Computed properties of TaMo2ReS8 (P-6m2)

This crystal was derived from WMo2ReS8 (P-6m2; itself made from MoS2 by substitution) by replacing W by Ta.

VASP relaxed the cell in PBE+D3(BJ), with PBE PAW potentials (S, Mo_sv, Ta_pv, Re), a 450 eV cutoff, Gaussian smearing of 0.1 eV.

Computing times, on virtual CPUs of a shared server
Method | k-points | One run
PBE+D3(BJ) (VASP) | 11×11×1 | not given
rSCAN (Quantum ESPRESSO) | 11×11×1 | 3.3 min on 4 CPUs
One run is the wall time to compute the 12-atom cell from scratch, at fixed geometry with those k-points, plus any analysis of its bands, orbitals and charges, which differs between methods.

A machine-learned potential finds that this structure, once disturbed, distorts and gains at least 14 meV per atom. The density of states is a broadened average over interpolated bands, and can be 20% or more from the value at the Fermi level itself. The formation energy's elemental references include the S8 molecule.

data_TaMo2ReS8
_symmetry_space_group_name_H-M 'P-6m2'
_symmetry_Int_Tables_number 187
_cell_length_a 3.205
_cell_length_b 3.205
_cell_length_c 23.767
_cell_angle_alpha 90
_cell_angle_beta 90
_cell_angle_gamma 120
loop_
_atom_site_label
_atom_site_fract_x
_atom_site_fract_y
_atom_site_fract_z
S1 0.6667 0.3333 0.187
S2 0.3333 0.6667 0.0673
S3 0.6667 0.3333 0.3172
S4 0.3333 0.6667 0.4366
Mo1 0.3333 0.6667 0.2522
Ta1 0.6667 0.3333 0
Re1 0.6667 0.3333 0.5

Property | PBE+D3(BJ)
Formation energy (eV/atom) | −0.880
Volume per atom (Å³) | 17.62
Density of states within 0.4 eV of E_F (states/eV per atom) | 0.39

It has no band gap in PBE+D3(BJ), and the states at the Fermi level are mainly Re d and Ta d.